Relaxed structures: In2BP3

Biaxial strain was applied to In2BP3 in the (001) plane. Positive strain is tensile. Indices refer to the conventional cell of the ordered crystal (I-4m2). The atoms and the rest of the lattice relaxed, so that the only stress is the imposed one.

In2BP3 (I-4m2), relaxed in LDA (VASP):
{"group": "I-4m2", "cell": {"a": 3.722, "c": 17.023}, "sites": [["B", "2a", 0, 0, 0], ["In", "4e", 0, 0, 0.3442], ["P", "2d", 0, 0.5, 0.75], ["P", "4f", 0, 0.5, 0.0592]]}

In2BP3 (I-4m2), -0.5% biaxial strain in the (001) plane, relaxed in r2SCAN (VASP):
{"group": "I-4m2", "cell": {"a": 3.751, "c": 17.29}, "sites": [["B", "2a", 0, 0, 0], ["In", "4e", 0, 0, 0.3439], ["P", "2d", 0, 0.5, 0.75], ["P", "4f", 0, 0.5, 0.0601]]}

In2BP3 (I-4m2), -0.5% biaxial strain in the (001) plane, relaxed in PBEsol (Quantum ESPRESSO):
{"group": "I-4m2", "cell": {"a": 3.725, "c": 17.212}, "sites": [["B", "2a", 0, 0, 0], ["In", "4e", 0, 0, 0.3443], ["P", "2d", 0, 0.5, 0.75], ["P", "4f", 0, 0.5, 0.0591]]}

In2BP3 (I-4m2), -1% biaxial strain in the (001) plane, relaxed in r2SCAN (VASP):
{"group": "I-4m2", "cell": {"a": 3.732, "c": 17.356}, "sites": [["B", "2a", 0, 0, 0], ["In", "4e", 0, 0, 0.3439], ["P", "2d", 0, 0.5, 0.75], ["P", "4f", 0, 0.5, 0.06]]}

In2BP3 (I-4m2), -1% biaxial strain in the (001) plane, relaxed in PBEsol (Quantum ESPRESSO):
{"group": "I-4m2", "cell": {"a": 3.706, "c": 17.283}, "sites": [["B", "2a", 0, 0, 0], ["In", "4e", 0, 0, 0.3443], ["P", "2d", 0, 0.5, 0.75], ["P", "4f", 0, 0.5, 0.0591]]}

In2BP3 (I-4m2), -1.5% biaxial strain in the (001) plane, relaxed in r2SCAN (VASP):
{"group": "I-4m2", "cell": {"a": 3.714, "c": 17.421}, "sites": [["B", "2a", 0, 0, 0], ["In", "4e", 0, 0, 0.3439], ["P", "2d", 0, 0.5, 0.75], ["P", "4f", 0, 0.5, 0.0599]]}

In2BP3 (I-4m2), -1.5% biaxial strain in the (001) plane, relaxed in PBEsol (Quantum ESPRESSO):
{"group": "I-4m2", "cell": {"a": 3.687, "c": 17.353}, "sites": [["B", "2a", 0, 0, 0], ["In", "4e", 0, 0, 0.3443], ["P", "2d", 0, 0.5, 0.75], ["P", "4f", 0, 0.5, 0.059]]}

In2BP3 (I-4m2), -1.5% biaxial strain in the (001) plane, relaxed in LDA (VASP):
{"group": "I-4m2", "cell": {"a": 3.666, "c": 17.237}, "sites": [["B", "2a", 0, 0, 0], ["In", "4e", 0, 0, 0.3442], ["P", "2d", 0, 0.5, 0.75], ["P", "4f", 0, 0.5, 0.0591]]}

In2BP3 (I-4m2), -1.5% biaxial strain in the (001) plane, other dimensions held, relaxed in r2SCAN (VASP):
{"group": "I-4m2", "cell": {"a": 3.714, "c": 17.228}, "sites": [["B", "2a", 0, 0, 0], ["In", "4e", 0, 0, 0.344], ["P", "2d", 0, 0.5, 0.75], ["P", "4f", 0, 0.5, 0.0598]]}

In2BP3 (I-4m2), -1.5% biaxial strain in the (001) plane, other dimensions held, relaxed in PBEsol (Quantum ESPRESSO):
{"group": "I-4m2", "cell": {"a": 3.687, "c": 17.14}, "sites": [["B", "2a", 0, 0, 0], ["In", "4e", 0, 0, 0.3444], ["P", "2d", 0, 0.5, 0.75], ["P", "4f", 0, 0.5, 0.0588]]}
